Relaxed structures: Ta3SiC

In Ta3SiC, every Ta atom was replaced by Mo or W. Each began in the structure of Ta3SiC, and the atoms and the lattice relaxed within its symmetry.

Ta3SiC (Cmcm), relaxed in PBEsol:
{"group": "Cmcm", "cell": {"a": 3.29, "b": 10.371, "c": 8.196}, "sites": [["C", "4a", 0, 0, 0], ["Si", "4c", 0, 0.2548, 0.25], ["Ta", "4c", 0, 0.0558, 0.75], ["Ta", "8f", 0, 0.3639, 0.5538]]}

Mo3SiC (Cmcm), held on the lattice of Ta3SiC, relaxed in PBEsol:
{"group": "Cmcm", "cell": {"a": 3.29, "b": 10.371, "c": 8.196}, "sites": [["C", "4a", 0, 0, 0], ["Mo", "4c", 0, 0.0574, 0.75], ["Mo", "8f", 0, 0.3699, 0.5535], ["Si", "4c", 0, 0.2547, 0.25]]}
